Relaxed structures: Ti2V3C4

In Ti2V3C4, one V atom in 9 (6-fold site) was replaced by Mn, Sn or Ta. All runs used one cell of 27 atoms, in which the atoms and the lattice relaxed.

Ti2V3C4 (C2/m), relaxed in PBEsol:
{"group": "C2/m", "cell": {"a": 9.722, "b": 2.937, "c": 7.217, "beta": 118.72}, "sites": [["C", "4i", 0.1026, 0.5, 0.9011], ["C", "4i", 0.2016, 0, 0.2974], ["Ti", "4i", 0.1029, 0.5, 0.3918], ["V", "2a", 0, 0, 0], ["V", "4i", 0.2113, 0, 0.818]]}

Ti2V3C4 (C2/m), relaxed in HSE06:
{"group": "C2/m", "cell": {"a": 9.723, "b": 2.939, "c": 7.226, "beta": 118.94}, "sites": [["C", "4i", 0.1037, 0.5, 0.9021], ["C", "4i", 0.202, 0, 0.2978], ["Ti", "4i", 0.1031, 0.5, 0.3904], ["V", "2a", 0, 0, 0], ["V", "4i", 0.2117, 0, 0.8192]]}

Mn substituting for V (6-fold site) in Ti2V3C4 (C2/m), 1 in 9, spin-polarized, relaxed in PBEsol:
{"group": "C2/m", "cell": {"a": 9.708, "b": 8.802, "c": 7.216, "beta": 118.86}, "sites": [["C", "4i", 0.1024, 0.5, 0.9008], ["C", "4i", 0.2009, 0, 0.2955], ["C", "8j", 0.1018, 0.1653, 0.902], ["C", "8j", 0.2019, 0.3331, 0.2976], ["Mn", "2a", 0, 0, 0], ["Ti", "4i", 0.1029, 0.5, 0.3917], ["Ti", "8j", 0.1024, 0.1658, 0.3904], ["V", "4g", 0, 0.3346, 0], ["V", "4i", 0.2118, 0, 0.8173], ["V", "8j", 0.2127, 0.3347, 0.8183]]}

Mn substituting for V (6-fold site) in Ti2V3C4 (C2/m), 1 in 9, spin-polarized, relaxed in r2SCAN (doubtful):
{"group": "C2/m", "cell": {"a": 9.802, "b": 8.873, "c": 7.278, "beta": 118.88}, "sites": [["C", "4i", 0.1029, 0.5, 0.9013], ["C", "4i", 0.2017, 0, 0.2971], ["C", "8j", 0.1025, 0.1654, 0.9019], ["C", "8j", 0.2018, 0.3332, 0.2977], ["Mn", "2a", 0, 0, 0], ["Ti", "4i", 0.1024, 0.5, 0.3893], ["Ti", "8j", 0.103, 0.166, 0.3902], ["V", "4g", 0, 0.3342, 0], ["V", "4i", 0.2125, 0, 0.818], ["V", "8j", 0.2128, 0.3352, 0.8182]]}

Mn substituting for V (6-fold site) in Ti2V3C4 (C2/m), 1 in 9, spin-polarized, relaxed in HSE06 (doubtful):
{"group": "C2/m", "cell": {"a": 9.74, "b": 8.83, "c": 7.24, "beta": 118.83}, "sites": [["C", "4i", 0.1038, 0.5, 0.9023], ["C", "4i", 0.2046, 0, 0.302], ["C", "8j", 0.1035, 0.1663, 0.9011], ["C", "8j", 0.2018, 0.3333, 0.2973], ["Mn", "2a", 0, 0, 0], ["Ti", "4i", 0.1018, 0.5, 0.3871], ["Ti", "8j", 0.1034, 0.1658, 0.3904], ["V", "4g", 0, 0.3341, 0], ["V", "4i", 0.2118, 0, 0.8195], ["V", "8j", 0.2127, 0.336, 0.8193]]}

Sn substituting for V (6-fold site) in Ti2V3C4 (C2/m), 1 in 9, relaxed in PBEsol:
{"group": "C2/m", "cell": {"a": 9.905, "b": 8.911, "c": 7.302, "beta": 119.15}, "sites": [["C", "4i", 0.1034, 0.5, 0.902], ["C", "4i", 0.2102, 0, 0.3119], ["C", "8j", 0.1055, 0.1731, 0.8943], ["C", "8j", 0.2006, 0.3332, 0.2961], ["Sn", "2a", 0, 0, 0], ["Ti", "4i", 0.1014, 0.5, 0.3869], ["Ti", "8j", 0.1047, 0.1679, 0.3925], ["V", "4g", 0, 0.339, 0], ["V", "4i", 0.2163, 0, 0.8152], ["V", "8j", 0.2125, 0.3338, 0.8187]]}

Sn substituting for V (6-fold site) in Ti2V3C4 (C2/m), 1 in 9, relaxed in r2SCAN:
{"group": "C2/m", "cell": {"a": 9.967, "b": 8.982, "c": 7.36, "beta": 119.24}, "sites": [["C", "4i", 0.1036, 0.5, 0.9022], ["C", "4i", 0.2093, 0, 0.3109], ["C", "8j", 0.1058, 0.1727, 0.8952], ["C", "8j", 0.2009, 0.3333, 0.2965], ["Sn", "2a", 0, 0, 0], ["Ti", "4i", 0.102, 0.5, 0.387], ["Ti", "8j", 0.1048, 0.1681, 0.3912], ["V", "4g", 0, 0.3394, 0], ["V", "4i", 0.2169, 0, 0.8155], ["V", "8j", 0.2123, 0.3333, 0.8192]]}

Sn substituting for V (6-fold site) in Ti2V3C4 (C2/m), 1 in 9, relaxed in HSE06:
{"group": "C2/m", "cell": {"a": 9.908, "b": 8.901, "c": 7.325, "beta": 119.42}, "sites": [["C", "4i", 0.1042, 0.5, 0.9033], ["C", "4i", 0.2094, 0, 0.3115], ["C", "8j", 0.1068, 0.173, 0.8961], ["C", "8j", 0.201, 0.3331, 0.2963], ["Sn", "2a", 0, 0, 0], ["Ti", "4i", 0.1014, 0.5, 0.3858], ["Ti", "8j", 0.1045, 0.168, 0.3908], ["V", "4g", 0, 0.3385, 0], ["V", "4i", 0.2175, 0, 0.8162], ["V", "8j", 0.2132, 0.3334, 0.8194]]}

Ta substituting for V (6-fold site) in Ti2V3C4 (C2/m), 1 in 9, relaxed in PBEsol:
{"group": "C2/m", "cell": {"a": 9.807, "b": 8.874, "c": 7.255, "beta": 118.72}, "sites": [["C", "4i", 0.1028, 0.5, 0.9018], ["C", "4i", 0.206, 0, 0.306], ["C", "8j", 0.1043, 0.1706, 0.8972], ["C", "8j", 0.2008, 0.3337, 0.2969], ["Ta", "2a", 0, 0, 0], ["Ti", "4i", 0.1021, 0.5, 0.3897], ["Ti", "8j", 0.1045, 0.1681, 0.3943], ["V", "4g", 0, 0.3353, 0], ["V", "4i", 0.2135, 0, 0.8175], ["V", "8j", 0.211, 0.333, 0.8176]]}

Ta substituting for V (6-fold site) in Ti2V3C4 (C2/m), 1 in 9, relaxed in r2SCAN:
{"group": "C2/m", "cell": {"a": 9.874, "b": 8.942, "c": 7.309, "beta": 118.79}, "sites": [["C", "4i", 0.1031, 0.5, 0.9019], ["C", "4i", 0.2054, 0, 0.3055], ["C", "8j", 0.1046, 0.1703, 0.8977], ["C", "8j", 0.2011, 0.3338, 0.2973], ["Ta", "2a", 0, 0, 0], ["Ti", "4i", 0.1027, 0.5, 0.3895], ["Ti", "8j", 0.1047, 0.1683, 0.3935], ["V", "4g", 0, 0.3355, 0], ["V", "4i", 0.214, 0, 0.818], ["V", "8j", 0.2109, 0.3325, 0.8182]]}

Ta substituting for V (6-fold site) in Ti2V3C4 (C2/m), 1 in 9, relaxed in HSE06:
{"group": "C2/m", "cell": {"a": 9.808, "b": 8.882, "c": 7.267, "beta": 118.93}, "sites": [["C", "4i", 0.1039, 0.5, 0.9028], ["C", "4i", 0.2063, 0, 0.3067], ["C", "8j", 0.1054, 0.1707, 0.898], ["C", "8j", 0.2013, 0.3337, 0.2973], ["Ta", "2a", 0, 0, 0], ["Ti", "4i", 0.1023, 0.5, 0.3886], ["Ti", "8j", 0.1047, 0.1683, 0.3933], ["V", "4g", 0, 0.3353, 0], ["V", "4i", 0.214, 0, 0.8186], ["V", "8j", 0.2112, 0.3323, 0.819]]}
